Monoclinic NdLaBr4 from first principles

The starting structure is that of NdI2 (I4/mmm), with I replaced by Br and half of the Nd replaced by La in one ordered arrangement.

We optimised the atoms and lattice with plane-wave PBE+D3(BJ) in VASP, keeping the symmetry. We then ran all-electron LDA (FLEUR) on the result.

Computing times, on virtual CPUs of a shared server
Method | k-points | One run
PBE+D3(BJ) (VASP) | 10×5×10 | 4.8 min on 16 CPUs
One run is the wall time to compute the 6-atom cell from scratch, at fixed geometry with those k-points, plus any analysis of its bands, orbitals and charges, which differs between methods.

The density of states is a broadened average over interpolated bands, and can be 20% or more from the value at the Fermi level itself. The orbitals' densities at the program's own Fermi level add up to more than the PBE+D3(BJ) density of states. Two such values in three are over 10% too low, and some by half. In a related crystal, the density of states at E_F still moved on a denser k-mesh. PBE+D3(BJ) often misses the gap of magnetic compounds like this one. The formation energy's elemental references include the Br2 molecule. PBE+D3(BJ): Without U the 4f levels lie too near the Fermi level. LDA: The open 4f shell is treated as ordinary bands, which puts it at or too near the Fermi level, so gaps aren't realistic. The spins were started parallel, and another order may lie lower.

data_NdLaBr4
_symmetry_space_group_name_H-M 'C2/m'
_symmetry_Int_Tables_number 12
_cell_length_a 12.997
_cell_length_b 3.688
_cell_length_c 7.458
_cell_angle_alpha 90
_cell_angle_beta 106.68
_cell_angle_gamma 90
loop_
_atom_site_label
_atom_site_fract_x
_atom_site_fract_y
_atom_site_fract_z
Br1 0.638 0 0.3184
Br2 0.3623 0 0.1805
La1 0 0 0
Nd1 0 0 0.5

Property | Method and value
Formation energy (eV/atom) | PBE+D3(BJ) gives −2.079
Spin moment per atom (μB) | PBE+D3(BJ) gives 0.71, LDA gives 0.68
Volume per atom (Å³) | PBE+D3(BJ) gives 28.54
Density of states at E_F (states/eV per atom) | PBE+D3(BJ) gives 0.66, LDA gives 1.99

It has no band gap in PBE+D3(BJ), and the states at the Fermi level are mainly Nd f.